Crystal record: IrCoNiSi6 (P3m1)

IrCoNiSi6 was built from RuCoNiSi6 (P3m1; itself made from NiSi2 by substitution) by replacing Ru by Ir.

How was it computed?
The geometry is from PBEsol (VASP, 450 eV cutoff) under symmetry constraints. Values from the machine-learned potential SevenNet-0 follow a separate relaxation.

Computing times, on virtual CPUs of a shared server
Method | k-points | One run
PBEsol (VASP) | 10×10×4 | 2.1 min on 1 CPU
r2SCAN (VASP) | 10×10×4 | 9.6 min on 2 CPUs
SevenNet-0 | n/a | under 1 s on 1 CPU
One run is the wall time to compute the 9-atom cell from scratch, at fixed geometry with those k-points, plus any analysis of its bands, orbitals and charges, which differs between methods.

The density of states is a broadened average over interpolated bands, and can be 20% or more from the value at the Fermi level itself. The properties listed below are for a state with no moment on Co or Ni.

What does the calculation predict?
Property | Method and value
Formation energy (eV/atom) | PBEsol gives −0.537, SevenNet-0 gives −0.452
Volume per atom (Å³) | PBEsol gives 13.57, SevenNet-0 gives 13.96
Bulk modulus (GPa) | SevenNet-0 gives 172
Density of states at E_F (states/eV per atom) | PBEsol gives 0.23

It has no band gap in PBEsol.

What is known of its stability?
At 0 K, SevenNet-0 finds it unstable, with imaginary vibration in a supercell of 36 atoms (down to 36i cm⁻¹).

Where are the atoms?
Trigonal, P3m1 (No. 156), with a = 3.848 Å, c = 9.521 Å
Si 1c (2/3, 1/3, 0.904), 1a (0, 0, 0.740), 1b (1/3, 2/3, 0.578), 1c (2/3, 1/3, 0.412), 1a (0, 0, 0.262), 1b (1/3, 2/3, 0.103)
Co 1b (1/3, 2/3, 0.341)
Ni 1c (2/3, 1/3, 0.660)
Ir 1a (0, 0, 0.999)